Relaxed structures: WMoTe4

Hydrostatic pressure was applied to WMoTe4. The atoms and the lattice relaxed at each pressure.

WMoTe4 (P-6m2), at 1.5 GPa, relaxed in rev-vdW-DF2 (VASP):
{"group": "P-6m2", "cell": {"a": 3.51, "c": 13.79}, "sites": [["Mo", "1a", 0, 0, 0], ["Te", "2g", 0, 0, 0.3675], ["Te", "2h", "1/3", "2/3", 0.1319], ["W", "1d", "1/3", "2/3", 0.5]]}

WMoTe4 (P-6m2), at 1.5 GPa, relaxed in r2SCAN+rVV10 (VASP):
{"group": "P-6m2", "cell": {"a": 3.522, "c": 13.893}, "sites": [["Mo", "1a", 0, 0, 0], ["Te", "2g", 0, 0, 0.3701], ["Te", "2h", "1/3", "2/3", 0.1295], ["W", "1d", "1/3", "2/3", 0.5]]}

WMoTe4 (P-6m2), at 3 GPa, relaxed in rev-vdW-DF2 (VASP):
{"group": "P-6m2", "cell": {"a": 3.488, "c": 13.6}, "sites": [["Mo", "1a", 0, 0, 0], ["Te", "2g", 0, 0, 0.3653], ["Te", "2h", "1/3", "2/3", 0.1339], ["W", "1d", "1/3", "2/3", 0.5]]}

WMoTe4 (P-6m2), at 3 GPa, relaxed in r2SCAN+rVV10 (VASP):
{"group": "P-6m2", "cell": {"a": 3.5, "c": 13.679}, "sites": [["Mo", "1a", 0, 0, 0], ["Te", "2g", 0, 0, 0.3678], ["Te", "2h", "1/3", "2/3", 0.1317], ["W", "1d", "1/3", "2/3", 0.5]]}

WMoTe4 (P-6m2), at 4.5 GPa, relaxed in rev-vdW-DF2 (VASP):
{"group": "P-6m2", "cell": {"a": 3.467, "c": 13.453}, "sites": [["Mo", "1a", 0, 0, 0], ["Te", "2g", 0, 0, 0.3636], ["Te", "2h", "1/3", "2/3", 0.1355], ["W", "1d", "1/3", "2/3", 0.5]]}

WMoTe4 (P-6m2), at 4.5 GPa, relaxed in r2SCAN+rVV10 (VASP):
{"group": "P-6m2", "cell": {"a": 3.48, "c": 13.521}, "sites": [["Mo", "1a", 0, 0, 0], ["Te", "2g", 0, 0, 0.366], ["Te", "2h", "1/3", "2/3", 0.1334], ["W", "1d", "1/3", "2/3", 0.5]]}

WMoTe4 (P-6m2), at 6 GPa, relaxed in rev-vdW-DF2 (VASP):
{"group": "P-6m2", "cell": {"a": 3.448, "c": 13.341}, "sites": [["Mo", "1a", 0, 0, 0], ["Te", "2g", 0, 0, 0.3622], ["Te", "2h", "1/3", "2/3", 0.1368], ["W", "1d", "1/3", "2/3", 0.5]]}

WMoTe4 (P-6m2), at 6 GPa, relaxed in r2SCAN+rVV10 (VASP):
{"group": "P-6m2", "cell": {"a": 3.461, "c": 13.396}, "sites": [["Mo", "1a", 0, 0, 0], ["Te", "2g", 0, 0, 0.3646], ["Te", "2h", "1/3", "2/3", 0.1348], ["W", "1d", "1/3", "2/3", 0.5]]}
